Relaxed structures: La2Cu2O5

In La2Cu2O5, one La atom in 8 was replaced by Ca or Y. All runs used one cell of 36 atoms, in which the atoms and the lattice relaxed.

Ca substituting for La in La2Cu2O5 (Pbam), 1 in 8, relaxed in r2SCAN:
36
Lattice="-5.4429 0.0073 3.8688 5.4429 -0.0073 3.8688 -0.0139 10.4654 0" pbc="T T T"
O 2.329 2.197 1.818
Cu -1.579 1.12 1.942
Cu 1.135 4.103 1.946
Cu -1.144 6.339 1.946
O 0.36 7.471 1.941
O -2.369 8.238 1.92
Cu 1.58 9.38 1.924
O -0.027 10.455 1.865
O -0.402 3.036 2.014
O -2.745 5.25 1.973
O -1.432 1.042 3.869
O 3.792 1.154 3.869
Ca -4.413 1.352 3.869
La 1.103 1.494 3.869
La -1.823 3.677 3.869
La 3.899 3.777 3.869
O 1.299 4.114 3.869
O -4.408 4.183 3.869
O -1.139 6.331 3.869
O 4.262 6.334 3.869
La -3.789 6.701 3.869
La 1.659 6.666 3.869
La -1.063 9.035 3.869
La 4.385 9.047 3.869
O -3.843 9.349 3.869
O 1.53 9.409 3.869
O -0.402 3.036 5.723
Cu -1.579 1.12 5.796
Cu 1.135 4.103 5.792
O -2.745 5.25 5.764
Cu -1.144 6.339 5.791
O 0.36 7.471 5.797
O -2.369 8.238 5.818
Cu 1.58 9.38 5.814
O 2.329 2.197 5.919
O -0.027 10.455 5.873

Ca substituting for La in La2Cu2O5 (Pbam), 1 in 8, relaxed in PBEsol:
36
Lattice="-5.3848 0.0061 3.8514 5.3848 -0.0061 3.8514 -0.0116 10.3766 0" pbc="T T T"
O 2.285 2.2 1.812
Cu -1.581 1.106 1.934
Cu 1.106 4.075 1.938
Cu -1.11 6.279 1.937
O 0.372 7.432 1.936
O -2.327 8.143 1.912
Cu 1.584 9.304 1.917
O -0.027 10.363 1.861
O -0.413 2.988 2.003
O -2.714 5.206 1.959
O -1.428 1.034 3.851
O 3.742 1.15 3.851
Ca -4.378 1.349 3.851
La 1.082 1.478 3.851
La -1.808 3.653 3.851
La 3.844 3.748 3.851
O -4.364 4.141 3.851
O 1.275 4.085 3.851
O -1.118 6.273 3.851
O 4.24 6.286 3.851
La -3.743 6.644 3.851
La 1.654 6.612 3.851
La -1.041 8.955 3.851
La 4.346 8.974 3.851
O -3.789 9.261 3.851
O 1.534 9.329 3.851
O -0.413 2.988 5.7
O -2.714 5.206 5.744
Cu -1.581 1.106 5.769
Cu 1.106 4.075 5.765
Cu -1.11 6.279 5.766
O 0.372 7.432 5.766
O -2.327 8.143 5.791
Cu 1.584 9.304 5.786
O -0.027 10.363 5.842
O 2.285 2.2 5.891

Y substituting for La in La2Cu2O5 (Pbam), 1 in 8, relaxed in r2SCAN:
36
Lattice="-5.4821 0.011 3.8548 5.4821 -0.011 3.8548 -0.0206 10.4637 0" pbc="T T T"
O 0.034 0.058 1.707
O 2.276 2.107 1.652
O -0.423 2.992 1.922
Cu 1.114 4.113 1.933
Cu -1.135 6.327 1.939
O 0.387 7.472 1.897
O -2.368 8.245 1.873
Cu 1.616 9.413 1.909
Cu -1.613 1.087 1.951
O -2.756 5.225 1.979
O -1.287 0.987 3.855
O 3.773 1.241 3.855
La 1.15 1.465 3.855
Y -4.678 1.552 3.855
La -1.806 3.628 3.855
La 3.846 3.882 3.855
O -4.439 4.13 3.855
O 1.277 4.086 3.855
O -1.126 6.34 3.855
O 4.269 6.319 3.855
La -3.757 6.682 3.855
La 1.644 6.724 3.855
La -1.106 9.028 3.855
La 4.5 8.954 3.855
O -3.772 9.353 3.855
O 1.422 9.446 3.855
O -2.756 5.225 5.731
Cu -1.613 1.087 5.759
O -0.423 2.992 5.788
Cu 1.114 4.113 5.776
Cu -1.135 6.327 5.771
O 0.387 7.472 5.813
O -2.368 8.245 5.837
Cu 1.616 9.413 5.8
O 0.034 0.058 6.002
O 2.276 2.107 6.058

Y substituting for La in La2Cu2O5 (Pbam), 1 in 8, relaxed in PBEsol:
36
Lattice="-5.4291 0.0143 3.8273 5.4291 -0.0143 3.8273 -0.0267 10.3996 0" pbc="T T T"
O 2.246 2.126 1.644
O 0.051 0.071 1.68
O -2.334 8.17 1.834
Cu -1.62 1.068 1.937
O -0.439 2.953 1.897
Cu 1.071 4.103 1.922
O -2.737 5.199 1.945
Cu -1.104 6.277 1.926
O 0.389 7.455 1.907
Cu 1.62 9.357 1.899
O -1.281 0.955 3.827
O 3.72 1.239 3.827
La 1.126 1.452 3.827
Y -4.666 1.599 3.827
La -1.795 3.612 3.827
La 3.767 3.858 3.827
O -4.403 4.104 3.827
O 1.229 4.073 3.827
O -1.146 6.288 3.827
O 4.278 6.274 3.827
La -3.733 6.629 3.827
La 1.661 6.699 3.827
La -1.094 8.946 3.827
La 4.492 8.9 3.827
O -3.719 9.212 3.827
O 1.396 9.406 3.827
Cu -1.62 1.068 5.718
Cu 1.071 4.103 5.732
O -2.737 5.199 5.709
Cu -1.104 6.277 5.729
O 0.389 7.455 5.748
O -0.439 2.953 5.758
O -2.334 8.17 5.821
Cu 1.62 9.357 5.756
O 0.051 0.071 5.974
O 2.246 2.126 6.011

Y substituting for La in La2Cu2O5 (Pbam), 1 in 8, relaxed in r2SCAN+SOC:
36
Lattice="-5.4813 0.0103 3.8563 5.4813 -0.0103 3.8563 -0.019 10.4627 0" pbc="T T T"
O 0.033 0.058 1.709
O 2.276 2.106 1.653
O -0.424 2.993 1.922
Cu 1.114 4.112 1.934
Cu -1.135 6.327 1.939
O 0.389 7.471 1.899
O -2.365 8.245 1.874
Cu 1.616 9.411 1.91
Cu -1.612 1.088 1.952
O -2.756 5.225 1.976
O -1.288 0.989 3.856
O 3.772 1.24 3.856
Y -4.674 1.548 3.856
La 1.151 1.465 3.856
La -1.805 3.629 3.856
La 3.847 3.883 3.856
O -4.436 4.13 3.856
O 1.276 4.082 3.856
O -1.128 6.337 3.856
O 4.274 6.321 3.856
La -3.758 6.68 3.856
La 1.647 6.723 3.856
La -1.106 9.027 3.856
La 4.499 8.955 3.856
O -3.771 9.354 3.856
O 1.423 9.441 3.856
O -2.756 5.225 5.737
Cu -1.612 1.088 5.761
O -0.424 2.993 5.79
Cu 1.114 4.112 5.778
Cu -1.135 6.327 5.773
O 0.389 7.471 5.814
O -2.365 8.245 5.839
Cu 1.616 9.411 5.802
O 0.033 0.058 6.004
O 2.276 2.106 6.06
